Relaxed structures: AuAgCu2

In AuAgCu2, every Au atom was replaced by Pd, Cd or Pt. Each began in the structure of AuAgCu2, and the atoms and the lattice relaxed within its symmetry.

PtAgCu2 (P4/mmm), unstable to distortion according to a learned potential, relaxed in PBEsol (VASP):
{"group": "P4/mmm", "cell": {"a": 4.316, "c": 2.9}, "sites": [["Ag", "1c", 0.5, 0.5, 0], ["Cu", "2e", 0, 0.5, 0.5], ["Pt", "1a", 0, 0, 0]]}

PdAgCu2 (P4/mmm), held on the lattice of AuAgCu2, relaxed in PBEsol (VASP):
{"group": "P4/mmm", "cell": {"a": 3.974, "c": 3.575}, "sites": [["Ag", "1c", 0.5, 0.5, 0], ["Cu", "2e", 0, 0.5, 0.5], ["Pd", "1a", 0, 0, 0]]}
